Relaxed structures: Ti2Nb2CoAl7

In Ti2Nb2CoAl7, every Co atom was replaced by Fe, Ni or Ru. Each began in the structure of Ti2Nb2CoAl7, and the atoms and the lattice relaxed within its symmetry.

Ti2Nb2FeAl7 (Imm2), relaxed in PBEsol (VASP):
{"group": "Imm2", "cell": {"a": 3.868, "b": 3.95, "c": 23.735}, "sites": [["Al", "2a", 0, 0, 0.2499], ["Al", "2a", 0, 0, 0.4233], ["Al", "2a", 0, 0, 0.5765], ["Al", "2a", 0, 0, 0.7499], ["Al", "2b", 0, 0.5, 0.001], ["Al", "2b", 0, 0.5, 0.1596], ["Al", "2b", 0, 0.5, 0.3406], ["Fe", "2b", 0, 0.5, 0.496], ["Nb", "2b", 0, 0.5, 0.6694], ["Nb", "2b", 0, 0.5, 0.8314], ["Ti", "2a", 0, 0, 0.0753], ["Ti", "2a", 0, 0, 0.927]]}

Ti2Nb2NiAl7 (Imm2), relaxed in PBEsol (VASP):
{"group": "Imm2", "cell": {"a": 3.871, "b": 3.918, "c": 24.042}, "sites": [["Al", "2a", 0, 0, 0.2495], ["Al", "2a", 0, 0, 0.4224], ["Al", "2a", 0, 0, 0.5775], ["Al", "2a", 0, 0, 0.7497], ["Al", "2b", 0, 0.5, 0.1602], ["Al", "2b", 0, 0.5, 0.3397], ["Al", "2b", 0, 0.5, 0.4997], ["Nb", "2b", 0, 0.5, 0.6697], ["Nb", "2b", 0, 0.5, 0.8294], ["Ni", "2b", 0, 0.5, 0.0025], ["Ti", "2a", 0, 0, 0.0775], ["Ti", "2a", 0, 0, 0.9221]]}

Ti2Nb2RuAl7 (Imm2), relaxed in PBEsol (VASP):
{"group": "Imm2", "cell": {"a": 3.9, "b": 3.961, "c": 23.921}, "sites": [["Al", "2a", 0, 0, 0.2498], ["Al", "2a", 0, 0, 0.4215], ["Al", "2a", 0, 0, 0.5782], ["Al", "2a", 0, 0, 0.7499], ["Al", "2b", 0, 0.5, 0.001], ["Al", "2b", 0, 0.5, 0.1605], ["Al", "2b", 0, 0.5, 0.3386], ["Nb", "2b", 0, 0.5, 0.6703], ["Nb", "2b", 0, 0.5, 0.8307], ["Ru", "2b", 0, 0.5, 0.4977], ["Ti", "2a", 0, 0, 0.0779], ["Ti", "2a", 0, 0, 0.9239]]}
